La7Os2Ni2B9 (C2/m)

The starting structure is that of La7Os4C9 (C2/m), with the Os on one of its sites replaced by Ni, and C replaced by B.

Method
VASP relaxed the atoms and the lattice in PBE, with PBE PAW potentials (B, Ni_pv, La, Os), a 520 eV cutoff, Gaussian smearing of 0.1 eV and 5×5×3 k-points along the computed cell's own vectors. The spins are collinear and spin–orbit coupling is left out, so no moment has an orbital part. An atom's moment is the part within a sphere round it, so the atoms' moments needn't add up to the cell's.

Computing times, on virtual CPUs of a shared Intel Xeon server
Method | k-points | Work | Runs | Total CPU time
PBE (VASP) | 5×5×3 | 1 cell of 20 atoms, relaxed | 5 | 9.2 h
A total includes any relaxation, mostly from another method's geometry, and further runs for band edges, spin states, other properties or references, whose cells and meshes can differ.

The PBE formation energy is against the pure elements, each relaxed by the same method, and has no fitted corrections. In a test on known compounds, such values lay typically 0.05 eV per atom from measured enthalpies, and over 0.18 in one case of ten. It doesn't show whether the crystal is stable against other compounds.

Results
Net spin moment of the 20-atom cell: PBE gives 0.00 μB
Formation energy: PBE gives −0.128 eV/atom
Volume: PBE gives 19.78 Å³ per atom

In PBE the state given has no atom with a moment of 0.1 μB or more, and no gap or one of under 0.1 eV. Its spins started with sizes of 1.5 μB on Ni. The crystal was first relaxed from a start with parallel spins, and one other pattern of signs was then tried at that geometry. That ended with much the same moments as the first. An order that wasn't tried may lie lower. The relaxation kept the symmetry of the atoms and their starting spins. Any distortions of under 0.02 Å were then averaged out.

Structure
The crystal is monoclinic, C2/m (No. 12), with a = 12.889 Å, b = 5.415 Å, c = 12.189 Å, β = 111.6°. These and the sites are of the conventional cell, and the computed one has 20 atoms.

Element | Site | Position | Spin moment in PBE (μB)
B | 4i | 0.6034, 0, 0.3046 | 0.00
B | 4i | 0.0889, 0, 0.8182 | 0.00
B | 4i | 0.3976, 0, 0.3936 | 0.00
B | 4i | 0.7802, 0, 0.1394 | 0.00
B | 2b | 0, 1/2, 0 | 0.00
Ni | 4i | 0.5543, 0, 0.4351 | 0.00
La | 4i | 0.3617, 0, 0.1412 | 0.00
La | 4i | 0.1348, 0, 0.3107 | 0.00
La | 4i | 0.1411, 0, 0.6194 | 0.00
La | 2a | 0, 0, 0 | 0.00
Os | 4i | 0.6285, 0, 0.1526 | 0.00